Crystal record: EuBi3 (P4/mmm)

This crystal was modelled from CaSn3 (Pm-3m) by replacing Ca by Eu, then replacing Sn by Bi.

Method
Our DFT code relaxed the cell in PBEsol, with our DFT code's soft PAW datasets, plane waves to 420 eV, Gaussian smearing of 0.1 eV. That geometry also served for optB88-vdW+U (VASP; U = 6 eV on Eu f). A copy was also relaxed with the machine-learned potential SevenNet-l3i5 and r2SCAN (our DFT code).

Computing times, on virtual CPUs of a shared Intel Xeon (Granite Rapids) server
Method | k-points | One run
PBEsol (our DFT code) | 7×7×4 | 2.2 min on 2 CPUs
optB88-vdW+U (VASP) | 7×7×4 | not given
r2SCAN (our DFT code) | 7×7×4 | 2.4 min on 2 CPUs
SevenNet-l3i5 | n/a | under 1 s on 1 CPU
One run is the wall time to compute the 8-atom cell from scratch, at fixed geometry with those k-points, plus any analysis of its bands, orbitals and charges, which differs between methods.

The relaxed crystal lies within 0.1 Å of the higher symmetry Pm-3m. In a test of crystals so near a higher symmetry, about one in twenty had stopped over 1 meV per atom short of its minimum. PBEsol: This metal's shear constants change too much with the k-mesh or smearing to give. PBEsol: Without U the 4f levels lie too near the Fermi level. optB88-vdW+U: An open 4f shell can settle in one of several states. r2SCAN: Without U the 4f levels lie too near the Fermi level. The density of states is a broadened average over interpolated bands, and can be 20% or more from the value at the Fermi level itself. Bulk EuBi3 was computed with one antiparallel order, which can lower its symmetry. At its relaxed geometry under PBEsol, the parallel order ends within 15 meV per magnetic atom, so the true order is left open.

Structure
Tetragonal, P4/mmm (No. 123), with a = 4.896 Å, c = 4.975 Å
Eu 1a (0, 0, 0)
Bi 2e (0, 1/2, 1/2), 1c (1/2, 1/2, 0)

Stability
At 0 K, PBEsol finds no imaginary vibration at the zone centre, though SevenNet-l3i5 finds it unstable, with imaginary vibration in a supercell of 32 atoms (down to 25i cm⁻¹).

Properties
Method | Formation energy (eV/atom) | Volume per atom (Å³) | Bulk modulus (GPa) | Density of states within 0.4 eV of E_F (states/eV per atom)
PBEsol | −0.544 | 29.81 | 53 | 1.12
optB88-vdW+U | n/a | n/a | n/a | 0.54
SevenNet-l3i5 | −0.481 | 31.82 | 46 | n/a
r2SCAN | −0.511 | 31.22 | 49 | 0.86

It has no band gap in PBEsol, and the states at the Fermi level are mainly Bi p and Eu f.